Orthorhombic NbPt2Ta3 from first principles

NbPt2Ta3 was derived from MoPt2Si3 (Pmc21) by replacing Mo by Nb, then replacing Si by Ta.

How was it computed?
VASP relaxed the cell in LDA, with PBE PAW potentials (Nb_sv, Ta_pv, Pt), a 450 eV cutoff, Gaussian smearing of 0.1 eV. That geometry also served for r2SCAN (GPAW). A copy was also relaxed with the machine-learned potential PET-OMat-S.

Computing times, on virtual CPUs of a shared server
Method | k-points | One run
LDA (VASP) | 7×3×5 | not given
r2SCAN (GPAW) | 7×3×5 | 3.3 min on 8 CPUs
PET-OMat-S | n/a | under 1 s on 1 CPU
One run is the wall time to compute the 12-atom cell from scratch, at fixed geometry with those k-points, plus any analysis of its bands, orbitals and charges, which differs between methods.

An atom moved by 0.8 Å as the cell relaxed, so its bonds may not be those that it was built with. The cell's proportions changed by 49% as it relaxed. The density of states is a broadened average over interpolated bands, and can be 20% or more from the value at the Fermi level itself.

Where are the atoms?
The crystal is orthorhombic (Pmc21). Its primitive cell in fractional coordinates:
a, b, c = 4.583, 8.022, 5.462 Å; α, β, γ = 90°, 90°, 90°
Ta 0.5 0.3346 0.788
Ta 0.5 0.6987 0.7978
Ta 0 0.1299 0.6283
Ta 0.5 0.6654 0.288
Ta 0.5 0.3013 0.2978
Ta 0 0.8701 0.1283
Nb 0 0.5231 0.9845
Nb 0 0.4769 0.4845
Pt 0 0.2046 0.1029
Pt 0.5 0.0159 0.9972
Pt 0 0.7954 0.6029
Pt 0.5 0.9841 0.4972

What does the calculation predict?
Method | Formation energy (eV/atom) | Volume per atom (Å³) | Bulk modulus (GPa) | Density of states within 0.4 eV of E_F (states/eV per atom)
LDA | −0.342 | 16.73 | n/a | 0.72
PET-OMat-S | −0.335 | 17.57 | 208 | n/a
r2SCAN | n/a | n/a | n/a | 0.65

It has no band gap in LDA, and the states at the Fermi level are mainly Ta d and Nb d.

What is known of its stability?
At 0 K, PET-OMat-S finds no imaginary vibration in a supercell of 48 atoms.